Crystal record: HfRhBi (F-43m)

HfRhBi was derived from HfRhSb (F-43m) by replacing Sb by Bi.

How was it computed?
Structure relaxed by r2SCAN in our DFT code. Also run on that structure: the hybrid HSE06 (VASP) and RPA@r2SCAN (VASP). Relaxed separately: PBEsol (our DFT code).

Computing times, on virtual CPUs of a shared AMD EPYC server
Method | k-points | One run
r2SCAN (our DFT code) | 9×9×9 | 21 s on 1 CPU
PBEsol (our DFT code) | 9×9×9 | 17 s on 1 CPU
mTASK (VASP) | 9×9×9 | not given
rSCAN (GPAW) | 9×9×9 | not given
HSE06 (VASP) | 5×5×5 | not given
DD-PBE0 (our DFT code) | 5×5×5 | 23 s on 1 CPU
RPA@r2SCAN (VASP) | n/a | not given
One run is the wall time to compute the 3-atom cell from scratch, at fixed geometry with those k-points, plus any analysis of its bands, orbitals and charges, which differs between methods. One run of DD-PBE0 (our DFT code) leaves out the run for its permittivity. The RPA's time for a cell covers about twenty starts of its program, on the primitive cell and several k-meshes, which count as one run.

Spin-orbit coupling is left out of the properties listed below, though the crystal holds Bi. The RPA's numerical error is about 5 meV per atom in a crystal with a clear gap and 15 in one without, or at times three times that, so it doesn't resolve smaller differences.

Where are the atoms?
The crystal is cubic, F-43m (No. 216), with a = 6.379 Å. Its sites are Rh 4c (1/4, 1/4, 1/4); Bi 4b (0, 0, 1/2); Hf 4a (0, 0, 0).

What is known of its stability?
At 0 K, PBEsol finds no imaginary vibration at the zone centre.

What does the calculation predict?
Band gap (eV): r2SCAN gives 0.52, HSE06 gives 0.76, PBEsol gives 0.30
Formation energy (eV/atom): r2SCAN gives −0.736, PBEsol gives −0.656, RPA@r2SCAN gives −0.712
Volume per atom (Å³): r2SCAN gives 21.63, PBEsol gives 21.26
Bulk modulus (GPa): PBEsol gives 140
Harmonic-mean electron mass (m_e): r2SCAN gives 0.159, PBEsol gives 0.121
Harmonic-mean hole mass (m_e): r2SCAN gives 0.22, PBEsol gives 0.21
Shear modulus (GPa): PBEsol gives 56
Debye temperature from elasticity (K): PBEsol gives 252
Highest TO phonon at Γ (cm⁻¹): PBEsol gives 188

In r2SCAN the gap is direct; the valence edge is mainly Hf d; the conduction edge is mainly Bi s and Hf s. The machine-learned potential SevenNet-l3i5+D3(BJ) disagrees on the shear modulus, giving 35 GPa.